Computed properties of Sr3Ga2O3S3 (Imm2)

Sr3Ga2O3S3 was built from Sr3Al2O3S3 (Imm2; itself made from Sr3Fe2O6 by substitution) by replacing Al by Ga.

How was it computed?
The geometry is from PBEsol (VASP, 520 eV cutoff) under symmetry constraints. Values from the machine-learned potential MACE-MPA-0 follow a separate relaxation.

Computing times, on virtual CPUs of a shared server
Method | k-points | One run
PBEsol (VASP) | 7×7×7 | 2.9 min on 4 CPUs
MACE-MPA-0 | n/a | under 1 s on 1 CPU
One run is the wall time to compute the 11-atom cell from scratch, at fixed geometry with those k-points, plus any analysis of its bands, orbitals and charges, which differs between methods.

A machine-learned potential finds that this structure, once disturbed, distorts and gains at least 173 meV per atom. The formation energy's elemental references include the S8 molecule.

Where are the atoms?
data_Sr3Ga2O3S3
_symmetry_space_group_name_H-M 'Imm2'
_symmetry_Int_Tables_number 44
_cell_length_a 3.834
_cell_length_b 4.686
_cell_length_c 22.88
_cell_angle_alpha 90
_cell_angle_beta 90
_cell_angle_gamma 90
loop_
_atom_site_label
_atom_site_fract_x
_atom_site_fract_y
_atom_site_fract_z
O1 0 0 0.1975
O2 0 0.5 0.1088
O3 0 0.5 0.4325
Ga1 0 0 0.1188
Ga2 0 0 0.9014
S1 0 0 0.7993
S2 0.5 0 0.0679
S3 0.5 0 0.4049
Sr1 0 0 0.3017
Sr2 0 0 0.6718
Sr3 0 0 0.4954

What is known of its stability?
At 0 K, MACE-MPA-0 finds it unstable, with imaginary vibration at the zone centre (down to 274i cm⁻¹).

What does the calculation predict?
Method | Band gap (eV) | Formation energy (eV/atom) | Volume per atom (Å³) | Harmonic-mean electron mass (m_e)
PBEsol | 0.75 | −1.787 | 18.69 | 0.343
MACE-MPA-0 | n/a | −1.809 | 19.63 | n/a

In PBEsol the gap is indirect; the valence edge is mainly O p and S p.